Relaxed structures: AlPO4

Biaxial strain was applied to AlPO4 in the (0001) plane. Positive strain is tensile. The atoms and the rest of the lattice relaxed, so that the only stress is the imposed one.

AlPO4 (P63mc), unstable to distortion according to a learned potential, relaxed in PBE (VASP):
{"group": "P6_3mc", "cell": {"a": 5.336, "c": 8.706}, "sites": [["Al", "2b", "1/3", "2/3", 0.0618], ["O", "2b", "1/3", "2/3", 0.2613], ["O", "6c", 0.0213, 0.5107, 0.4956], ["P", "2b", "1/3", "2/3", 0.437]]}

AlPO4 (P63mc), -2.4% biaxial strain in the (0001) plane, relaxed in PBE (VASP):
{"group": "P6_3mc", "cell": {"a": 5.208, "c": 8.885}, "sites": [["Al", "2b", "1/3", "2/3", 0.0681], ["O", "2b", "1/3", "2/3", 0.2629], ["O", "6c", 0.0174, 0.5087, 0.4935], ["P", "2b", "1/3", "2/3", 0.4352]]}

AlPO4 (P63mc), -1.2% biaxial strain in the (0001) plane, relaxed in PBE (VASP):
{"group": "P6_3mc", "cell": {"a": 5.272, "c": 8.794}, "sites": [["Al", "2b", "1/3", "2/3", 0.0649], ["O", "2b", "1/3", "2/3", 0.2621], ["O", "6c", 0.0194, 0.5097, 0.4946], ["P", "2b", "1/3", "2/3", 0.4361]]}

AlPO4 (P63mc), +1.2% biaxial strain in the (0001) plane, relaxed in PBE (VASP):
{"group": "P6_3mc", "cell": {"a": 5.4, "c": 8.622}, "sites": [["Al", "2b", "1/3", "2/3", 0.0589], ["O", "2b", "1/3", "2/3", 0.2606], ["O", "6c", 0.0231, 0.5115, 0.4965], ["P", "2b", "1/3", "2/3", 0.4379]]}

AlPO4 (P63mc), +2.4% biaxial strain in the (0001) plane, relaxed in PBE (VASP):
{"group": "P6_3mc", "cell": {"a": 5.464, "c": 8.544}, "sites": [["Al", "2b", "1/3", "2/3", 0.0562], ["O", "2b", "1/3", "2/3", 0.2599], ["O", "6c", 0.0247, 0.5123, 0.4973], ["P", "2b", "1/3", "2/3", 0.4389]]}

AlPO4 (P63mc), +2.4% biaxial strain in the (0001) plane, other dimensions held, relaxed in PBE (VASP):
{"group": "P6_3mc", "cell": {"a": 5.464, "c": 8.706}, "sites": [["Al", "2b", "1/3", "2/3", 0.0589], ["O", "2b", "1/3", "2/3", 0.2612], ["O", "6c", 0.0243, 0.5121, 0.4963], ["P", "2b", "1/3", "2/3", 0.438]]}
